Monoclinic CdSb2SeSCl2 from first principles

This crystal was built from HgSb2Se2Cl2 (C2/m) by replacing 50% of the Se by S in an ordered pattern, then replacing Hg by Cd.

How was it computed?
PBEsol: plane-wave DFT (VASP), gave the structure

Computing times, on virtual CPUs of a shared AMD EPYC server
Method | k-points | One run
PBEsol (VASP) | 6×4×6 | 90 s on 1 CPU
HSE06 (VASP) | 4×3×4 | 9.1 min on 6 CPUs
One run is the wall time to compute the 7-atom cell from scratch, at fixed geometry with those k-points, plus any analysis of its bands, orbitals and charges, which differs between methods. Semilocal runs correct the energies, forces and stresses of HSE06 (VASP) for a coarse k-mesh, and a single run's time leaves them out.

A machine-learned potential finds that this structure, once disturbed, distorts and gains at least 67 meV per atom. The formation energy's elemental references include the S8 molecule. Optical values are for the mean permittivity over polarisations, from direct transitions, broadened by 0.1 eV or more, and lack excitons, local fields and phonons. They have a k-mesh of their own (10×6×10), which can leave them a few per cent off. Free electrons have Gaussian fillings of 0.2 eV here, and an assumed damping of 0.1 eV. In tests on known metals, the reflectance of orange or red light was typically 5 points off, but up to 30 in coloured ones such as copper and gold. In tests on known crystals, the index and extinction at 193 nm were typically 0.1 off, and at times 0.6.

Where are the atoms?
The crystal is monoclinic (Cm). Its primitive cell in POSCAR format:
CdSb2SeSCl2
1.0
3.8462 0 0
0 6.8326 0.063
-1.9231 -2.0036 6.8165
Cl S Se Sb Cd
2 1 1 2 1
Direct
0.413 0.2771 0.8261
0.5957 0.7349 0.1914
0.2962 0.7234 0.5923
0.6989 0.2535 0.3978
0.1259 0.4536 0.2518
0.8722 0.558 0.7445
0.9981 0.9996 0.9961

Cd has 4 Cl at 3.16 to 3.20 and 2 Sb at 3.06 to 3.14 Å.

What does the calculation predict?
Property | PBEsol
Formation energy (eV/atom) | −0.406
Volume per atom (Å³) | 25.66
Reflectance at 589 nm (%) | 30.0
Refractive index at 589 nm | 3.10
Extinction coefficient at 193 nm | 1.73
Highest TO phonon at Γ (cm⁻¹) | 277

It has no band gap in PBEsol. It has none in HSE06 either. PBEsol in the program GPAW has no result, as its relaxation didn't settle in 14 steps. GAM in the program VASP has no result, as its relaxation didn't settle in 14 steps.

What is known of its stability?
At 0 K, PBEsol finds a vibration that is very soft or unstable.